Relaxed structures: Rb2SnZn2Te4

One point defect at a time was put into Rb2SnZn2Te4: Zn vacancy; Rb vacancy; Te vacancy (3-fold site). The perfect cell has 27 atoms. Its lattice was held, and the atoms relaxed.

Rb2SnZn2Te4 (P-1), relaxed in PBEsol:
{"group": "P-1", "cell": {"a": 4.443, "b": 8.542, "c": 8.61, "alpha": 108.86, "beta": 104.95, "gamma": 90.0}, "sites": [["Rb", "2i", 0.1297, 0.5505, 0.2597], ["Sn", "1a", 0, 0, 0], ["Te", "2i", 0.2031, 0.1679, 0.4053], ["Te", "2i", 0.4799, 0.2462, 0.9598], ["Zn", "2i", 0.3288, 0.0261, 0.6581]]}

A neutral Zn vacancy in Rb2SnZn2Te4 (P-1), 27-atom cell, relaxed in PBEsol:
26
Lattice="-2.8628 4.4428 8.048 -5.4552 2.2214 -8.0525 -8.318 -6.6642 -0.0045" pbc="T T T"
Te -6.493 0.009 -6.155
Rb -8.938 -2.283 -4.532
Rb -8.98 2.247 -4.456
Rb -4.864 2.211 -3.612
Te -7.377 -0.013 -1.917
Te -7.293 4.405 -1.848
Te -11.164 -2.326 -1.427
Te -2.917 0.005 -1.393
Te -11.17 2.321 -1.404
Zn -13.54 -2.157 -0.198
Zn -5.381 0 -0.209
Zn -13.546 2.153 -0.183
Sn -8.49 -2.117 0.029
Sn -8.489 2.107 0.035
Zn -2.987 -2.185 0.125
Sn -16.554 0.005 0.051
Zn -2.974 2.195 0.128
Te -5.441 -2.22 1.332
Te -5.431 2.228 1.323
Te -13.862 -0.009 1.352
Te -9.343 -4.429 1.9
Te -9.219 -0.015 2.01
Rb -11.77 -2.192 3.582
Rb -7.67 2.237 4.422
Rb -7.631 -2.213 4.517
Te -10.147 0.037 6.196

A neutral Rb vacancy in Rb2SnZn2Te4 (P-1), 27-atom cell, relaxed in PBEsol:
26
Lattice="-2.8628 4.4428 8.048 -5.4552 2.2214 -8.0525 -8.318 -6.6642 -0.0045" pbc="T T T"
Sn -5.46 2.211 -8.017
Zn -8.365 0.005 -7.866
Te -6.465 0.005 -6.098
Rb -8.979 -2.243 -4.441
Rb -8.761 2.218 -4.406
Te -7.324 -0.043 -1.931
Te -7.322 4.47 -1.929
Te -11.193 -2.235 -1.377
Te -11.191 2.213 -1.388
Te -2.88 0.005 -1.347
Zn -13.681 -2.225 -0.231
Zn -5.365 0.018 -0.233
Sn -8.346 -2.219 -0.005
Sn -8.33 2.23 0.002
Zn -11.262 -0.026 0.173
Zn -2.941 2.23 0.199
Te -5.421 -2.213 1.338
Te -13.75 0.006 1.326
Te -5.441 2.222 1.348
Te -9.361 -4.435 1.956
Te -9.359 -0.003 1.965
Rb -11.86 -2.184 3.63
Rb -7.713 -2.326 4.414
Rb -7.706 2.315 4.433
Te -10.155 0.005 6.097
Zn -8.221 -0.001 7.837

A neutral Te vacancy (3-fold site) in Rb2SnZn2Te4 (P-1), 27-atom cell, relaxed in PBEsol:
26
Lattice="-2.8628 4.4428 8.048 -5.4552 2.2214 -8.0525 -8.318 -6.6642 -0.0045" pbc="T T T"
Sn -13.741 -4.443 -8.016
Zn -8.345 -0.069 -7.856
Te -6.481 -0.034 -6.045
Rb -8.895 2.213 -4.497
Rb -8.874 -2.149 -4.373
Rb -4.897 2.221 -3.566
Te -7.176 -0.006 -1.928
Te -7.213 4.464 -1.91
Te -11.123 -2.272 -1.468
Te -11.119 2.257 -1.466
Te -2.776 -0.008 -1.292
Zn -13.576 1.931 -0.267
Zn -13.587 -1.843 -0.221
Zn -5.324 -0.005 -0.119
Sn -8.35 -2.199 0.006
Sn -8.322 2.197 0.014
Zn -2.914 2.283 0.192
Zn -11.854 0.004 0.253
Te -5.366 -2.37 1.31
Te -5.379 2.356 1.319
Te -9.739 -0.005 1.832
Te -9.369 -4.418 2
Rb -11.773 -2.288 3.698
Rb -7.729 -2.171 4.323
Rb -7.73 2.165 4.383
Te -10.101 -0.034 6.123
